Relaxed structures: RuCu

Films of RuCu with (11-20) faces were cut to different thicknesses. Each has the bulk's composition, and bare surfaces. The in-plane lattice was held at the bulk's, and all atoms relaxed.

RuCu (P-6m2), relaxed in r2SCAN (VASP):
{"group": "P-6m2", "cell": {"a": 2.618, "c": 4.331}, "sites": [["Cu", "1a", 0, 0, 0], ["Ru", "1d", "1/3", "2/3", 0.5]]}

The (11-20) surface of RuCu (P-6m2), 3.9 Å film, relaxed in r2SCAN (VASP):
6
Lattice="4.3308 0 0 0 4.5344 0 0 0 15.6055" pbc="T T F"
Ru 2.165 0.854 6.645
Cu 0 2.193 6.583
Ru 2.165 3.094 7.803
Cu 0 4.416 7.803
Ru 2.165 0.854 8.961
Cu 0 2.193 9.022

The (11-20) surface of RuCu (P-6m2), 3.9 Å film, relaxed in PBEsol (Quantum ESPRESSO):
6
Lattice="4.2925 0 0 0 4.5102 0 0 0 15.6055" pbc="T T F"
Cu 0 2.19 6.585
Ru 2.146 0.84 6.654
Ru 2.146 3.074 7.803
Cu 0 4.395 7.803
Ru 2.146 0.84 8.952
Cu 0 2.19 9.021

The (11-20) surface of RuCu (P-6m2), 5.2 Å film, relaxed in r2SCAN (VASP):
8
Lattice="4.3308 0 0 0 4.5344 0 0 0 16.9083" pbc="T T F"
Cu 0 2.189 6.633
Ru 2.165 0.903 6.668
Ru 2.165 3.052 7.742
Cu 0 4.437 7.708
Ru 2.165 0.785 9.167
Cu 0 2.169 9.2
Ru 2.165 3.17 10.24
Cu 0 4.456 10.276

The (11-20) surface of RuCu (P-6m2), 5.2 Å film, relaxed in PBEsol (Quantum ESPRESSO):
8
Lattice="4.2925 0 0 0 4.5102 0 0 0 16.9083" pbc="T T F"
Cu 0 2.185 6.642
Ru 2.146 0.871 6.669
Cu 0 4.423 7.72
Ru 2.146 3.045 7.758
Ru 2.146 0.79 9.15
Cu 0 2.168 9.188
Ru 2.146 3.126 10.239
Cu 0 4.44 10.267

The (11-20) surface of RuCu (P-6m2), 6.5 Å film, relaxed in r2SCAN (VASP):
10
Lattice="4.3308 0 0 0 4.5344 0 0 0 18.2111" pbc="T T F"
Cu 0 2.193 6.608
Ru 2.165 0.89 6.679
Ru 2.165 3.077 7.71
Cu 0 4.455 7.777
Ru 2.165 0.707 9.106
Cu 0 2.248 9.106
Cu 0 4.455 10.435
Ru 2.165 3.077 10.501
Ru 2.165 0.89 11.532
Cu 0 2.193 11.603

The (11-20) surface of RuCu (P-6m2), 6.5 Å film, relaxed in PBEsol (Quantum ESPRESSO):
10
Lattice="4.2925 0 0 0 4.5102 0 0 0 18.2111" pbc="T T F"
Cu 0 2.186 6.617
Ru 2.146 0.871 6.687
Ru 2.146 3.058 7.722
Cu 0 4.436 7.787
Ru 2.146 0.71 9.106
Cu 0 2.242 9.106
Cu 0 4.436 10.424
Ru 2.146 3.058 10.489
Ru 2.146 0.871 11.524
Cu 0 2.186 11.594

The (11-20) surface of RuCu (P-6m2), 7.8 Å film, relaxed in r2SCAN (VASP):
12
Lattice="4.3308 0 0 0 4.5344 0 0 0 19.5139" pbc="T T F"
Cu 0 2.166 6.642
Ru 2.165 0.831 6.677
Ru 2.165 3.077 7.687
Cu 0 4.451 7.783
Cu 0 2.279 9.142
Ru 2.165 0.799 9.153
Cu 0 0.011 10.372
Ru 2.165 3.066 10.361
Cu 0 2.184 11.731
Ru 2.165 0.81 11.827
Ru 2.165 3.099 12.837
Cu 0 4.433 12.872

The (11-20) surface of RuCu (P-6m2), 7.8 Å film, relaxed in PBEsol (Quantum ESPRESSO):
12
Lattice="4.2925 0 0 0 4.5102 0 0 0 19.5139" pbc="T T F"
Cu 0 2.163 6.649
Ru 2.146 0.82 6.687
Ru 2.146 3.055 7.713
Cu 0 4.429 7.786
Ru 2.146 0.793 9.13
Cu 0 2.271 9.148
Cu 0 0.016 10.365
Ru 2.146 3.048 10.384
Cu 0 2.174 11.727
Ru 2.146 0.8 11.801
Ru 2.146 3.075 12.827
Cu 0 4.418 12.865
